Relaxed structures: MgZr2O5

Films of MgZr2O5 with (001) faces were cut to different thicknesses. Each has the bulk's composition, and bare surfaces. Indices refer to the conventional cell of the ordered crystal (Cmcm). The in-plane lattice was held at the bulk's, and all atoms relaxed.

MgZr2O5 (Cmcm), relaxed in PBEsol (Quantum ESPRESSO):
{"group": "Cmcm", "cell": {"a": 3.964, "b": 10.351, "c": 10.432}, "sites": [["Mg", "4c", 0, 0.1859, 0.25], ["O", "4c", 0, 0.2299, 0.75], ["O", "8f", 0, 0.0485, 0.1137], ["O", "8f", 0, 0.3048, 0.0686], ["Zr", "8f", 0, 0.1369, 0.5686]]}

The (001) surface of MgZr2O5 (Cmcm), 5.2 Å film, relaxed in PBEsol (Quantum ESPRESSO):
8
Lattice="5.5421 -0.001 0 -1.4172 3.7024 0 0 0 16.7808" pbc="T T F"
O 1.004 2.507 6.232
Zr 1.304 0.499 6.597
O 3.749 3.558 6.968
O 2.253 0.862 8.39
Mg 2.507 3.082 8.39
O 3.749 3.558 9.813
Zr 1.304 0.499 10.184
O 1.004 2.507 10.549

The (001) surface of MgZr2O5 (Cmcm), 10.4 Å film, relaxed in PBEsol (Quantum ESPRESSO):
16
Lattice="5.5421 -0.001 0 -1.4172 3.7024 0 0 0 21.9932" pbc="T T F"
O 1.17 2.57 6.335
Zr 1.408 0.539 6.637
O 3.855 3.598 7.009
Mg 2.458 3.063 8.263
O 2.311 0.884 8.401
O 3.657 3.522 9.822
Zr 1.331 0.51 10.307
O 1.173 2.571 10.283
O 2.952 1.13 11.71
Zr 2.794 3.192 11.686
O 0.468 0.179 12.171
O 1.814 2.817 13.592
Mg 1.667 0.638 13.73
O 0.27 0.104 14.984
Zr 2.717 3.162 15.356
O 2.955 1.131 15.659

The (001) surface of MgZr2O5 (Cmcm), 15.6 Å film, relaxed in PBEsol (Quantum ESPRESSO):
24
Lattice="5.5421 -0.001 0 -1.4172 3.7024 0 0 0 27.2055" pbc="T T F"
O 1.128 2.554 6.329
Zr 1.368 0.523 6.632
O 3.814 3.582 7.005
Mg 2.42 3.049 8.264
O 2.269 0.869 8.398
O 3.619 3.508 9.819
Zr 1.285 0.492 10.296
O 1.131 2.555 10.288
O 2.905 1.112 11.715
Zr 2.755 3.177 11.703
O 0.431 0.165 12.179
Mg 1.761 0.674 13.603
O 1.863 2.835 13.603
O 0.431 0.165 15.027
O 2.905 1.112 15.49
Zr 2.755 3.177 15.502
Zr 1.285 0.492 16.909
O 1.131 2.555 16.918
O 3.619 3.508 17.387
O 2.269 0.869 18.807
Mg 2.42 3.049 18.941
O 3.814 3.582 20.2
Zr 1.368 0.523 20.573
O 1.128 2.554 20.876
